Relaxed structures: In3AlAs4

In In3AlAs4, a fraction x of the Al atoms was replaced by Ga. Every composition used one cell of 24 atoms with 3 of these sites, and the atoms and the lattice relaxed.

In3AlAs4 (Cm), relaxed in PBE (VASP):
{"group": "Cm", "cell": {"a": 7.436, "b": 4.294, "c": 14.273, "beta": 100.01}, "sites": [["Al", "2a", 0.5, 0, 0.5], ["As", "2a", 0.1837, 0, 0.551], ["As", "2a", 0.189, 0.5, 0.0668], ["As", "2a", 0.4366, 0.5, 0.8098], ["As", "2a", 0.4412, 0, 0.3237], ["In", "2a", 0.2474, 0, 0.7423], ["In", "2a", 0.2522, 0.5, 0.2567], ["In", "2a", 0.4999, 0.5, 0.9997]]}

In3GaAs4 (Cm), relaxed in PBE (VASP):
{"group": "Cm", "cell": {"a": 7.451, "b": 4.302, "c": 14.291, "beta": 100.02}, "sites": [["As", "2a", 0.1842, 0, 0.5526], ["As", "2a", 0.1888, 0.5, 0.0664], ["As", "2a", 0.4367, 0.5, 0.81], ["As", "2a", 0.4408, 0, 0.3226], ["Ga", "2a", 0.4999, 0, 0.4997], ["In", "2a", 0.2477, 0, 0.743], ["In", "2a", 0.252, 0.5, 0.2562], ["In", "2a", 0.4999, 0.5, 0.9996]]}
